Computed properties of Ru3Ni5 (Cmmm)

This crystal was built from Fe3Ni5 (Cmmm) by replacing Fe by Ru.

VASP relaxed the cell in PBEsol, with PBE PAW potentials (Ni, Ru_pv), a 450 eV cutoff, Gaussian smearing of 0.1 eV. A copy was also relaxed with the machine-learned potential SevenNet-l3i5.

Computing times, on virtual CPUs of a shared Intel Xeon server
Method | k-points | One run
PBEsol (VASP) | 8×8×11 | not given
r2SCAN (VASP) | 8×8×11 | not given
TM (VASP) | 8×8×11 | not given
SevenNet-l3i5 | n/a | under 1 s on 1 CPU
PBEsol+DMFT (w2dynamics) | 12×8×8 | 14 min on 16 CPUs
One run is the wall time to compute the 8-atom cell from scratch, at fixed geometry with those k-points, plus any analysis of its bands, orbitals and charges, which differs between methods. DMFT's k-points and times are for primitive cells, which can have fewer atoms, and one run covers its bands and all the iterations of its loop.

The properties listed below are for a state with no moment on Ni. The density of states is a broadened average over interpolated bands, and can be 20% or more from the value at the Fermi level itself.

The crystal is orthorhombic (Cmmm). Its primitive cell in extended XYZ format, in Å:
8
Lattice="3.5957 -3.5846 0 3.5957 3.5846 0 0 0 3.5807" pbc="T T T"
Ru 0 0 0
Ru 3.596 -1.781 1.79
Ru 3.596 1.781 1.79
Ni 3.596 0 0
Ni 1.798 1.792 0
Ni 1.798 -1.792 0
Ni 1.817 0 1.79
Ni 5.374 0 1.79

Property | PBEsol | SevenNet-l3i5
Formation energy (eV/atom) | 0.137 | 0.123
Volume per atom (Å³) | 11.54 | 11.96
Bulk modulus (GPa) | n/a | 252
Density of states at E_F (states/eV per atom) | 1.58 | n/a

It has no band gap in PBEsol, and the states at the Fermi level are mainly Ni d and Ru d. Dynamical mean-field theory (PBEsol+DMFT in w2dynamics; U = 8.5 eV and J = 0.93 eV on Ni d; U = 4.7 eV and J = 0.62 eV on Ru d) describes the paramagnet at 600 K. Such results depend on U and J. The paramagnet is a Fermi liquid. It has a mass enhancement of 1.5 and no large unscreened d moment.

At 0 K, SevenNet-l3i5 finds no imaginary vibration in a supercell of 64 atoms. In PBEsol it is unstable against its elements.